Crystal record: Pb2MnTeO6 (Fm-3m)

This crystal was built from Ba2CuTeO6 (I4/m) by replacing Cu by Mn, then replacing Ba by Pb.

Method
The geometry is from HSE06 (our DFT code, 420 eV cutoff) under symmetry constraints. Values from r2SCAN (our DFT code) and PBEsol+U (VASP; U = 3.9 eV on Mn d) follow a separate relaxation.

Computing times, on virtual CPUs of a shared AMD EPYC server
Method | k-points | One run
HSE06 (our DFT code) | 6×6×6 | 60 s on 6 CPUs
r2SCAN (our DFT code) | 6×6×6 | 57 s on 1 CPU
PBEsol+U (VASP) | 6×6×6 | not given
SCAN (VASP) | 6×6×6 | not given
HSE12 (our DFT code) | 3×3×3 | 66 s on 1 CPU
PBEsol+DMFT (w2dynamics) | 12×12×12 | not given
One run is the wall time to compute the 10-atom cell from scratch, at fixed geometry with those k-points, plus any analysis of its bands, orbitals and charges, which differs between methods. Semilocal runs correct the energies, forces and stresses of HSE12 (our DFT code) for a coarse k-mesh, and a single run's time leaves them out. DMFT's k-points and times are for primitive cells, which can have fewer atoms, and one run covers its bands and all the iterations of its loop.

A machine-learned potential finds that this structure, once disturbed, distorts and gains at least 23 meV per atom. Spin-orbit coupling is left out of the properties listed below, though the crystal holds Pb and Te. The formation energy's elemental references include antiferromagnetic fcc Mn. Bulk Pb2MnTeO6 was computed with parallel spins. At its relaxed geometry under PBEsol, the lower of two antiparallel starts ends about 180 meV per magnetic atom lower, so the moment, gap and stability given are not the ground state's.

Structure
The crystal is cubic (Fm-3m). Its primitive cell in POSCAR format:
Pb2MnTeO6
1.0
-2.8613 2.8613 4.0465
2.8613 -2.8613 4.0465
2.8613 2.8613 -4.0465
O Mn Te Pb
6 1 1 2
Direct
0.2635 0.2635 0
0.7365 0.7365 0
0.2635 0.2635 0.527
0.7365 0.7365 0.473
0.2635 0.7365 0
0.7365 0.2635 0
0 0 0
0.5 0.5 0
0.75 0.25 0.5
0.25 0.75 0.5

Properties
Band gap (eV): HSE06 gives 2.48, r2SCAN gives 0.75, PBEsol+U gives 0.94
Formation energy (eV/atom): HSE06 gives −1.230, r2SCAN gives −1.394
Spin moment per atom (μB): HSE06 gives 0.50, r2SCAN gives 0.50, PBEsol+U gives 0.50
Volume per atom (Å³): HSE06 gives 13.25, r2SCAN gives 13.24, PBEsol+U gives 13.08

VdW-DF2 in the program VASP disagrees on the spin moment per atom, giving 0.30 μB. PBEsol in our DFT code disagrees on the band gap, giving 0.00 eV. Dynamical mean-field theory (PBEsol+DMFT in w2dynamics; U = 6.8 eV and J = 0.76 eV on Mn d; a static U of 8 eV on O p and 2 eV on Te p) describes the paramagnet at 600 K. Such results depend on U and J, and a gap is typically 0.6 eV off. The paramagnet is an insulator, whose states are 62% Mn d just below the gap and 6% just above. It has a gap of about 2.4 eV and unscreened d moments of up to 4.8 μB.

Stability
At 0 K, HSE06 finds it unstable in this magnetic order.